Relaxed structures: GaAlAs2

One point defect at a time was put into GaAlAs2: Ga-on-Al antisite (site 1 of 2); Ga-on-Al antisite (site 2 of 2); Ga vacancy (site 2 of 2). The perfect cell has 36 atoms. Its lattice was held, and the atoms relaxed.

GaAlAs2 (P1), relaxed in PBE (GPAW):
36
Lattice="3.8563 -2.8735 7.7188 -2.5762 5.747 7.7214 -6.4325 -8.6205 0.0027" pbc="T T T"
Ga 0 -0.002 0
Ga -2.572 -2.874 1.29
As -0.636 -1.437 1.944
Al -5.146 -5.746 2.581
As -3.219 -4.319 3.228
Al -1.288 -5.745 3.861
Al -1.288 0.002 3.861
As -5.789 -7.192 4.496
Al -3.862 -8.619 5.143
Al -3.862 -2.872 5.143
As -1.94 -7.184 5.778
As -1.94 -1.437 5.778
Ga -6.436 -5.748 6.434
Ga -0.004 -2.874 6.431
As -4.503 -4.302 7.069
As 1.929 -1.429 7.066
As -4.503 1.445 7.069
Ga -2.577 -5.749 7.721
Ga -2.577 -0.002 7.721
As -0.65 -4.302 8.374
As -7.082 -1.429 8.377
As -0.65 1.445 8.374
Ga -5.149 -2.874 9.011
Ga 1.284 -0.001 9.009
As -3.212 -7.184 9.665
As -3.212 -1.437 9.665
Al -1.29 -2.872 10.3
Al -1.29 2.875 10.3
As -5.796 -4.319 10.949
As 0.637 -1.445 10.947
Al -3.864 -5.745 11.582
As -1.933 -4.319 12.215
As -1.933 1.428 12.215
Al -0.006 0.001 12.862
As 1.916 1.437 13.496
Ga -2.58 -2.874 14.153

A neutral Ga-on-Al antisite (site 1 of 2) in GaAlAs2 (P1), 36-atom cell, relaxed in PBE (GPAW):
36
Lattice="3.8563 -2.8735 7.7188 -2.5762 5.747 7.7214 -6.4325 -8.6205 0.0027" pbc="T T T"
Ga -0.001 -0.001 0
Ga -2.57 -2.876 1.29
As -0.636 -1.437 1.943
Al -5.146 -5.745 2.582
As -3.22 -4.318 3.228
Al -1.288 -5.743 3.863
Al -1.285 0.001 3.861
As -5.788 -7.192 4.497
Al -3.862 -8.619 5.142
Al -3.86 -2.873 5.145
As -1.94 -7.185 5.777
As -1.94 -1.437 5.777
Ga -6.437 -5.748 6.434
Ga -0.003 -2.872 6.429
As -4.504 -4.303 7.07
As 1.929 -1.428 7.066
As -4.504 1.444 7.068
Ga -2.578 -5.75 7.721
Ga -2.576 -0.002 7.719
As -0.646 -4.309 8.363
As -7.084 -1.429 8.378
As -0.649 1.444 8.373
Ga -5.151 -2.875 9.011
Ga 1.284 0 9.008
As -3.212 -7.183 9.666
As -3.223 -1.429 9.662
Ga -1.29 -2.873 10.298
Al -1.29 2.874 10.298
As -5.796 -4.32 10.949
As 0.647 -1.438 10.95
Al -3.866 -5.746 11.582
As -1.936 -4.326 12.226
As -1.932 1.429 12.214
Al -0.007 0.003 12.864
As 1.916 1.437 13.498
Ga -2.581 -2.875 14.154

A neutral Ga-on-Al antisite (site 2 of 2) in GaAlAs2 (P1), 36-atom cell, relaxed in PBE (GPAW):
36
Lattice="3.8563 -2.8735 7.7188 -2.5762 5.747 7.7214 -6.4325 -8.6205 0.0027" pbc="T T T"
Ga -2.573 -2.876 1.289
As -0.632 -1.444 1.933
Al -5.146 -5.744 2.578
As -3.219 -4.319 3.228
Al -1.288 -5.744 3.862
Ga -1.288 0.001 3.861
As -5.779 -7.184 4.499
Al -3.86 -8.621 5.144
Al -3.865 -2.874 5.142
As -1.94 -7.183 5.778
As -1.944 -1.444 5.789
Ga -6.437 -5.747 6.434
Ga -0.003 -2.875 6.433
As -4.503 -4.302 7.071
As 1.929 -1.429 7.066
As -4.503 1.444 7.068
Ga -2.577 -5.749 7.722
Ga -2.577 -0.001 7.723
Ga -2.576 5.746 7.719
As -0.65 -4.304 8.375
As -7.082 -1.428 8.376
As -0.65 1.445 8.373
Ga -5.149 -2.873 9.012
Ga 1.284 0 9.007
As -3.213 -7.184 9.664
As -3.213 -1.436 9.667
Al -1.292 -2.874 10.299
Al -1.287 2.873 10.301
As -5.795 -4.319 10.95
As 0.627 -1.438 10.943
Al -3.864 -5.745 11.581
As -1.933 -4.319 12.215
As -1.933 1.429 12.216
Al -0.006 0.003 12.864
As 1.917 1.437 13.495
Ga -2.58 -2.874 14.152

A neutral Ga vacancy (site 2 of 2) in GaAlAs2 (P1), 36-atom cell, relaxed in PBE (GPAW):
35
Lattice="3.8563 -2.8735 7.7188 -2.5762 5.747 7.7214 -6.4325 -8.6205 0.0027" pbc="T T T"
Ga -2.577 -2.888 1.309
As -0.635 -1.429 1.935
Al -5.116 -5.803 2.53
As -3.229 -4.342 3.255
Al -1.289 0 3.869
As -5.777 -7.184 4.499
Al -3.833 -8.646 5.071
Al -3.902 -2.917 5.219
As -1.953 -7.171 5.788
As -1.953 -1.451 5.79
Ga -6.384 -5.69 6.446
Ga -0.001 -2.894 6.426
As 1.946 -1.428 7.043
As -4.512 1.427 7.077
As -4.585 -4.16 7.287
Ga -2.645 -5.694 7.713
Ga -8.95 -2.84 7.737
Ga -2.608 -0.06 7.778
As -0.66 -4.305 8.385
As -6.916 -1.577 8.426
As -0.659 1.451 8.364
Ga 1.295 0.008 8.994
As -3.371 -1.568 9.622
As -3.197 -7.184 9.652
Al -1.343 -2.841 10.296
Al -1.227 2.937 10.286
As -5.719 -4.171 10.753
As 0.631 -1.445 10.937
Al -3.85 -0.047 11.533
Al -3.9 -5.693 11.55
As -1.934 -4.317 12.226
As -1.915 1.44 12.177
Al -0.004 0.001 12.864
As -4.518 -7.167 13.488
Ga -2.607 -2.925 14.219
